Relaxed structures: Al4C3

A uniaxial stress strained Al4C3 along [1-100]. Positive strain is tensile. The atoms and the rest of the lattice relaxed, so that the only stress is the imposed one.

Al4C3 (R-3m), -0.5% uniaxial strain along [1-100], relaxed in r2SCAN (VASP):
{"group": "C2/m", "cell": {"a": 5.746, "b": 3.34, "c": 8.528, "beta": 102.93}, "sites": [["Al", "4i", 0.1309, 0, 0.3905], ["Al", "4i", 0.207, 0.5, 0.1195], ["C", "2a", 0, 0, 0], ["C", "4i", 0.217, 0, 0.6503]]}

Al4C3 (R-3m), -0.5% uniaxial strain along [1-100], relaxed in PBEsol (Quantum ESPRESSO):
{"group": "C2/m", "cell": {"a": 5.752, "b": 3.343, "c": 8.548, "beta": 102.92}, "sites": [["Al", "4i", 0.1306, 0, 0.3898], ["Al", "4i", 0.207, 0.5, 0.1195], ["C", "2a", 0, 0, 0], ["C", "4i", 0.217, 0, 0.6501]]}

Al4C3 (R-3m), -0.5% uniaxial strain along [1-100], relaxed in LDA (VASP):
{"group": "C2/m", "cell": {"a": 5.719, "b": 3.324, "c": 8.495, "beta": 102.93}, "sites": [["Al", "4i", 0.1307, 0, 0.3901], ["Al", "4i", 0.2069, 0.5, 0.1193], ["C", "2a", 0, 0, 0], ["C", "4i", 0.217, 0, 0.6501]]}

Al4C3 (R-3m), -1% uniaxial strain along [1-100], relaxed in r2SCAN (VASP):
{"group": "C2/m", "cell": {"a": 5.718, "b": 3.346, "c": 8.528, "beta": 102.82}, "sites": [["Al", "4i", 0.1315, 0, 0.3905], ["Al", "4i", 0.2075, 0.5, 0.1195], ["C", "2a", 0, 0, 0], ["C", "4i", 0.2173, 0, 0.6504]]}

Al4C3 (R-3m), -1% uniaxial strain along [1-100], relaxed in PBEsol (Quantum ESPRESSO):
{"group": "C2/m", "cell": {"a": 5.723, "b": 3.349, "c": 8.548, "beta": 102.82}, "sites": [["Al", "4i", 0.1313, 0, 0.3898], ["Al", "4i", 0.2074, 0.5, 0.1195], ["C", "2a", 0, 0, 0], ["C", "4i", 0.2173, 0, 0.6502]]}

Al4C3 (R-3m), -1% uniaxial strain along [1-100], relaxed in LDA (VASP):
{"group": "C2/m", "cell": {"a": 5.69, "b": 3.33, "c": 8.495, "beta": 102.83}, "sites": [["Al", "4i", 0.1314, 0, 0.3901], ["Al", "4i", 0.2073, 0.5, 0.1194], ["C", "2a", 0, 0, 0], ["C", "4i", 0.2173, 0, 0.6502]]}

Al4C3 (R-3m), -1.5% uniaxial strain along [1-100], relaxed in r2SCAN (VASP):
{"group": "C2/m", "cell": {"a": 5.689, "b": 3.352, "c": 8.529, "beta": 102.72}, "sites": [["Al", "4i", 0.1322, 0, 0.3905], ["Al", "4i", 0.2079, 0.5, 0.1195], ["C", "2a", 0, 0, 0], ["C", "4i", 0.2177, 0, 0.6505]]}

Al4C3 (R-3m), -1.5% uniaxial strain along [1-100], relaxed in PBEsol (Quantum ESPRESSO):
{"group": "C2/m", "cell": {"a": 5.694, "b": 3.356, "c": 8.549, "beta": 102.72}, "sites": [["Al", "4i", 0.132, 0, 0.3898], ["Al", "4i", 0.2078, 0.5, 0.1195], ["C", "2a", 0, 0, 0], ["C", "4i", 0.2177, 0, 0.6503]]}

Al4C3 (R-3m), -1.5% uniaxial strain along [1-100], relaxed in LDA (VASP):
{"group": "C2/m", "cell": {"a": 5.661, "b": 3.336, "c": 8.496, "beta": 102.73}, "sites": [["Al", "4i", 0.1321, 0, 0.3902], ["Al", "4i", 0.2077, 0.5, 0.1194], ["C", "2a", 0, 0, 0], ["C", "4i", 0.2177, 0, 0.6503]]}

Al4C3 (R-3m), -1.5% uniaxial strain along [1-100], other dimensions held, relaxed in r2SCAN (VASP):
{"group": "C2/m", "cell": {"a": 5.689, "b": 3.334, "c": 8.522, "beta": 102.86}, "sites": [["Al", "4i", 0.1315, 0, 0.3905], ["Al", "4i", 0.2076, 0.5, 0.1195], ["C", "2a", 0, 0, 0], ["C", "4i", 0.2177, 0, 0.6505]]}

Al4C3 (R-3m), -1.5% uniaxial strain along [1-100], other dimensions held, relaxed in PBEsol (Quantum ESPRESSO):
{"group": "C2/m", "cell": {"a": 5.694, "b": 3.337, "c": 8.541, "beta": 102.84}, "sites": [["Al", "4i", 0.1313, 0, 0.3898], ["Al", "4i", 0.2075, 0.5, 0.1195], ["C", "2a", 0, 0, 0], ["C", "4i", 0.2177, 0, 0.6504]]}

Al4C3 (R-3m), -1.5% uniaxial strain along [1-100], other dimensions held, relaxed in LDA (VASP):
{"group": "C2/m", "cell": {"a": 5.661, "b": 3.318, "c": 8.488, "beta": 102.85}, "sites": [["Al", "4i", 0.1314, 0, 0.3901], ["Al", "4i", 0.2074, 0.5, 0.1193], ["C", "2a", 0, 0, 0], ["C", "4i", 0.2177, 0, 0.6503]]}
